Relaxed structures: NbN

Hydrostatic pressure was applied to NbN. The atoms and the lattice relaxed at each pressure.

NbN (Fm-3m), at 2.5 GPa, relaxed in PBE (ABINIT):
{"group": "Fm-3m", "cell": {"a": 4.411}, "sites": [["N", "4a", 0, 0, 0], ["Nb", "4b", 0, 0, 0.5]]}

NbN (Fm-3m), at 5 GPa, relaxed in PBE (ABINIT):
{"group": "Fm-3m", "cell": {"a": 4.4}, "sites": [["N", "4a", 0, 0, 0], ["Nb", "4b", 0, 0, 0.5]]}

NbN (Fm-3m), at 7.5 GPa, relaxed in PBE (ABINIT):
{"group": "Fm-3m", "cell": {"a": 4.389}, "sites": [["N", "4a", 0, 0, 0], ["Nb", "4b", 0, 0, 0.5]]}

NbN (Fm-3m), at 10 GPa, relaxed in PBE (ABINIT):
{"group": "Fm-3m", "cell": {"a": 4.378}, "sites": [["N", "4a", 0, 0, 0], ["Nb", "4b", 0, 0, 0.5]]}
